Relaxed structures: WMo4

Films of WMo4 with (010) faces were cut to different thicknesses. Each has the bulk's composition, and bare surfaces. Indices refer to the conventional cell of the ordered crystal (Fmmm). On the cubic axes of the simpler crystal in which Mo and W aren't told apart, (010) is of the type {110}. The in-plane lattice was held at the bulk's, and all atoms relaxed.

WMo4 (Fmmm), relaxed in LDA (Quantum ESPRESSO):
{"group": "Fmmm", "cell": {"a": 3.12, "b": 4.412, "c": 22.03}, "sites": [["Mo", "8i", 0, 0, 0.1003], ["Mo", "8i", 0, 0, 0.2998], ["W", "4b", 0, 0, 0.5]]}

The (010) surface of WMo4 (Fmmm), 4.4 Å film, relaxed in LDA (Quantum ESPRESSO):
10
Lattice="11.1251 0.0002 0 -0.4375 3.0891 0 0 0 15.2091" pbc="T T F"
W 0 0 6.562
Mo 4.332 0.614 6.639
Mo 8.775 1.243 6.593
Mo 1.912 1.846 6.593
Mo 6.356 2.476 6.639
Mo 2.131 0.302 8.616
Mo 6.574 0.931 8.57
W -0.219 1.545 8.647
Mo 4.113 2.158 8.57
Mo 8.557 2.787 8.616

The (010) surface of WMo4 (Fmmm), 6.6 Å film, relaxed in LDA (Quantum ESPRESSO):
15
Lattice="11.1251 0.0002 0 -0.4375 3.0891 0 0 0 17.4183" pbc="T T F"
W 0 0 6.577
Mo 4.359 0.617 6.59
Mo 8.724 1.236 6.579
Mo 1.963 1.854 6.579
Mo 6.329 2.472 6.59
Mo 2.184 0.309 8.709
Mo 6.543 0.927 8.709
W -0.219 1.545 8.709
Mo 4.145 2.163 8.709
Mo 8.504 2.78 8.709
W 0 0 10.842
Mo 4.359 0.617 10.828
Mo 8.724 1.236 10.839
Mo 1.963 1.854 10.839
Mo 6.329 2.472 10.828

The (010) surface of WMo4 (Fmmm), 8.8 Å film, relaxed in LDA (Quantum ESPRESSO):
20
Lattice="11.1251 0.0002 0 -0.4375 3.0891 0 0 0 19.6274" pbc="T T F"
W 0 0 6.574
Mo 4.363 0.618 6.594
Mo 8.733 1.237 6.577
Mo 1.955 1.852 6.577
Mo 6.325 2.471 6.594
Mo 2.182 0.309 8.702
Mo 6.544 0.927 8.705
W -0.219 1.545 8.709
Mo 4.144 2.162 8.705
Mo 8.505 2.78 8.702
W 0 0 10.919
Mo 4.362 0.618 10.922
Mo 8.724 1.236 10.925
Mo 1.964 1.854 10.925
Mo 6.325 2.471 10.922
Mo 6.544 0.927 13.033
Mo 4.144 2.162 13.033
Mo 2.174 0.308 13.051
W -0.219 1.545 13.054
Mo 8.514 2.781 13.051
